Relaxed structures: Mg3Pd4Sb

In Mg3Pd4Sb, a fraction x of the Sb atoms was replaced by As. Every composition used one cell of 16 atoms with 2 of these sites, and the atoms and the lattice relaxed.

Mg3Pd4Sb (C2/m), relaxed in r2SCAN (VASP):
{"group": "C2/m", "cell": {"a": 7.827, "b": 4.521, "c": 7.839, "beta": 109.46}, "sites": [["Mg", "2a", 0, 0, 0], ["Mg", "4i", 0.2473, 0.5, 0.242], ["Pd", "4i", 0.1244, 0, 0.3727], ["Pd", "4i", 0.1253, 0.5, 0.8764], ["Sb", "2d", 0, 0.5, 0.5]]}

Mg3Pd4Sb (C2/m), relaxed in PBEsol (VASP):
{"group": "C2/m", "cell": {"a": 7.797, "b": 4.503, "c": 7.8, "beta": 109.49}, "sites": [["Mg", "2a", 0, 0, 0], ["Mg", "4i", 0.2473, 0.5, 0.2416], ["Pd", "4i", 0.1248, 0.5, 0.875], ["Pd", "4i", 0.1252, 0, 0.375], ["Sb", "2d", 0, 0.5, 0.5]]}

Mg6Pd8SbAs (P2/m), relaxed in PBEsol (VASP):
{"group": "P2/m", "cell": {"a": 7.733, "b": 4.472, "c": 7.761, "beta": 109.71}, "sites": [["As", "1g", 0.5, 0, 0.5], ["Mg", "1a", 0, 0, 0], ["Mg", "1f", 0, 0.5, 0.5], ["Mg", "2m", 0.2426, 0, 0.7468], ["Mg", "2n", 0.2445, 0.5, 0.25], ["Pd", "2m", 0.1314, 0, 0.3775], ["Pd", "2m", 0.3783, 0, 0.1342], ["Pd", "2n", 0.1245, 0.5, 0.8755], ["Pd", "2n", 0.3794, 0.5, 0.6217], ["Sb", "1e", 0.5, 0.5, 0]]}

Mg3Pd4As (C2/m), relaxed in r2SCAN (VASP):
{"group": "C2/m", "cell": {"a": 7.729, "b": 4.457, "c": 7.688, "beta": 109.64}, "sites": [["As", "2d", 0, 0.5, 0.5], ["Mg", "2a", 0, 0, 0], ["Mg", "4i", 0.2486, 0.5, 0.2458], ["Pd", "4i", 0.1233, 0.5, 0.87], ["Pd", "4i", 0.1265, 0, 0.3794]]}

Mg3Pd4As (C2/m), relaxed in PBEsol (VASP):
{"group": "C2/m", "cell": {"a": 7.697, "b": 4.44, "c": 7.653, "beta": 109.61}, "sites": [["As", "2d", 0, 0.5, 0.5], ["Mg", "2a", 0, 0, 0], ["Mg", "4i", 0.2482, 0.5, 0.2444], ["Pd", "4i", 0.1224, 0.5, 0.8675], ["Pd", "4i", 0.1275, 0, 0.3823]]}
